Computed properties of Mg3Hg2ZnTe6 (Cm)

This crystal was modelled from Cd3Hg2ZnTe6 (Cm; itself made from HgTe by substitution) by replacing Cd by Mg.

How was it computed?
r2SCAN: meta-GGA DFT (VASP), gave the structure
HSE06: hybrid DFT (VASP), at the r2SCAN geometry
PBEsol: plane-wave DFT (GPAW), relaxed for itself

Computing times, on virtual CPUs of a shared Intel Xeon server
Method | k-points | One run
r2SCAN (VASP) | 5×3×5 | not given
PBEsol (GPAW) | 5×3×5 | 4.4 min on 8 CPUs
HSE06 (VASP) | 3×2×3 | not given
One run is the wall time to compute the 12-atom cell from scratch, at fixed geometry with those k-points, plus any analysis of its bands, orbitals and charges, which differs between methods.

Spin-orbit coupling is left out of the properties listed below, though the crystal holds Hg and Te.

Where are the atoms?
The crystal is monoclinic (Cm). Its primitive cell in POSCAR format:
Mg3Hg2ZnTe6
1.0
1.0224 -4.4424 0
-2.0598 -0.4741 -8.9014
9.1186 4.4375 0.0116
Zn Mg Te Hg
1 3 6 2
Direct
0.6653 0.3342 0.3306
0.0019 0.0055 0.0037
0.6659 0.8335 0.3318
0.0029 0.4968 0.0058
0.2477 0.8712 0.4954
0.5869 0.5356 0.1738
0.9221 0.7094 0.8442
0.9175 0.2102 0.835
0.2406 0.3716 0.4812
0.5867 0.0526 0.1735
0.3332 0.6601 0.6664
0.3294 0.1694 0.6589

What does the calculation predict?
Property | r2SCAN | HSE06 | PBEsol
Band gap (eV) | 1.27 | 1.65 | 0.89
Formation energy (eV/atom) | −0.671 | n/a | −0.517
Volume per atom (Å³) | 33.40 | n/a | 32.73
Harmonic-mean electron mass (m_e) | 0.120 | n/a | 0.088
Harmonic-mean hole mass (m_e) | 0.28 | n/a | 0.21

In r2SCAN the gap is direct; the valence edge is mainly Te p; the conduction edge is mainly Hg s and Te s.

What is known of its stability?
At 0 K, the machine-learned potential MACE-MPA-0 finds no imaginary vibration in a supercell of 24 atoms.